Relaxed structures: HfSi3O8

One point defect at a time was put into HfSi3O8: O vacancy (site 2 of 4); Si vacancy (site 2 of 2); Si interstitial. The perfect cell has 24 atoms. Its lattice was held, and the atoms relaxed.

A neutral O vacancy (site 2 of 4) in HfSi3O8 (C2), 24-atom cell, relaxed in PBEsol (VASP):
23
Lattice="-7.4849 0 0.0031 0 -7.6345 0 3.7399 3.8172 7.5185" pbc="T T T"
Si -3.675 -1.707 0.006
O -6.584 -6.625 0.691
O -1.223 -4.916 0.682
O -2.625 -2.626 0.845
O -4.623 -0.809 0.973
Si -2.03 -3.901 1.667
Si -5.821 0.005 1.716
O -3.257 -4.711 2.349
O 0.588 -1.052 2.305
O -1.072 -3.412 2.888
O -5.22 0.814 2.995
Hf 0.07 -2.138 3.79
Hf -3.814 1.844 3.832
O -2.394 0.735 4.492
O 1.619 -2.872 4.673
O -0.735 -1.141 5.227
O -4.231 -4.754 5.416
Si -1.754 -0.013 5.79
Si 2.242 -3.612 5.998
O -2.982 -0.794 6.558
O -0.916 1.108 6.661
O 0.971 3.198 6.689
Si 3.581 -1.952 7.301

A neutral Si vacancy (site 2 of 2) in HfSi3O8 (C2), 24-atom cell, relaxed in PBEsol (VASP):
{"group": "C2", "cell": {"a": 16.795, "b": 7.634, "c": 7.485, "beta": 116.42}, "sites": [["Hf", "4c", 0.2233, 0.7514, 0.2228], ["O", "4c", 0.0031, 0.5111, 0.4041], ["O", "4c", 0.0491, 0.9844, 0.556], ["O", "4c", 0.0534, 0.1327, 0.9052], ["O", "4c", 0.0693, 0.3681, 0.1853], ["O", "4c", 0.1407, 0.8429, 0.961], ["O", "4c", 0.1475, 0.6577, 0.3379], ["O", "4c", 0.1827, 0.3989, 0.5856], ["O", "4c", 0.1968, 0.0937, 0.8192], ["Si", "2a", 0, 0.2495, 0], ["Si", "4c", 0.1021, 0.4863, 0.3898], ["Si", "4c", 0.105, 0.0114, 0.8098]]}

A neutral Si interstitial in HfSi3O8 (C2), 24-atom cell, relaxed in PBEsol (VASP):
25
Lattice="-7.4849 0 0.0031 0 -7.6345 0 3.7399 3.8172 7.5185" pbc="T T T"
Si 0.221 -5.287 0.48
O -4.66 -0.59 0.454
O -2.628 -2.444 0.664
Si -1.479 -6.944 0.873
O -5.918 -5.948 1.23
O -0.368 -3.886 1.181
Si -5.534 0.133 1.629
Si -1.873 -3.441 1.709
O 0.597 -0.686 2.045
O -2.752 -4.762 2.059
O -4.598 0.207 2.951
O -1.619 -2.598 3.078
Hf -3.458 1.667 3.477
Hf 0.009 -1.766 3.635
O 1.139 -3.152 4.325
O -4.609 -5.033 4.706
O -2.251 0.871 4.722
O -0.541 -0.963 5.29
Si 1.649 -4.252 5.404
O 0.422 2.38 5.84
Si -1.774 -0.111 5.921
O -2.991 -1.039 6.497
O 2.138 -3.542 6.791
O -1.237 0.768 7.18
Si -0.142 1.952 7.315
